Crystal record: LaN2 (Fm-3m)

This crystal was modelled from LaH2 (Fm-3m) by replacing H by N.

How was it computed?
Structure relaxed by r2SCAN in our DFT code. Relaxed separately: PBEsol (our DFT code).

Computing times, on virtual CPUs of a shared Intel Xeon (Granite Rapids) server
Method | k-points | One run
r2SCAN (our DFT code) | 12×12×12 | 16 s on 1 CPU
r2SCAN (VASP) | 12×12×12 | not given
PBEsol (our DFT code) | 12×12×12 | 6.9 s on 1 CPU
rSCAN (VASP) | 12×12×12 | not given
One run is the wall time to compute the 3-atom cell from scratch, at fixed geometry with those k-points, plus any analysis of its bands, orbitals and charges, which differs between methods.

The plasma energy is the unscreened one, from the bands' slopes on the Fermi surface, which was sampled on a fine grid of its own, and not on the k-mesh. It is not the plasmon's energy, which is shifted by transitions between bands. Among metals that have been measured, Drude fits to optical data mostly come within 10% of such values for simple and noble metals. They are up to about 40% lower for transition metals and their compounds, and lower still for strongly correlated ones. The product ρλ of resistivity and mean free path follows from the Fermi surface alone, which was sampled on a fine grid of its own, and not on the k-mesh. It assumes one mean free path λ for all electrons, and gives neither ρ nor λ by itself. The smaller it is, the less resistivity a thin film's or wire's surfaces add. As a guide to real films it is rough: among metals that have been measured, fits to resistivity against thickness match it for some, and are larger for most, at times tenfold.

Where are the atoms?
The crystal is cubic (Fm-3m). Its primitive cell in JSON:
{"lattice_angstrom": [[0.0, 2.9184, 2.9184], [2.9184, 0.0, 2.9184], [2.9184, 2.9184, 0.0]], "species": ["N", "N", "La"], "fractional": [[0.75, 0.75, 0.75], [0.25, 0.25, 0.25], [0.0, 0.0, 0.0]]}

What does the calculation predict?
Property | Method and value
Formation energy (eV/atom) | r2SCAN gives 0.441, PBEsol gives 0.389
Volume per atom (Å³) | r2SCAN gives 16.57, PBEsol gives 15.87
Drude plasma energy (mean over directions), in eV | r2SCAN gives 5.33, PBEsol gives 5.47
Resistivity times mean free path, ρλ (mean over directions), in 10⁻¹⁶ Ω m² | r2SCAN gives 6.6, PBEsol gives 6.4

It has no band gap in r2SCAN, and the states at the Fermi level are mainly N p. In VASP, r2SCAN gives a formation energy of 0.362 eV/atom. Local-orbital LDA in the program CP2K disagrees on the formation energy, giving 0.145 eV/atom. LDA in the program Quantum ESPRESSO disagrees on the formation energy, giving 0.164 eV/atom.

What is known of its stability?
At 0 K, PBEsol finds it unstable against strain, though LDA in the program Quantum ESPRESSO finds no imaginary vibration at the zone centre. In r2SCAN it is unstable against its elements.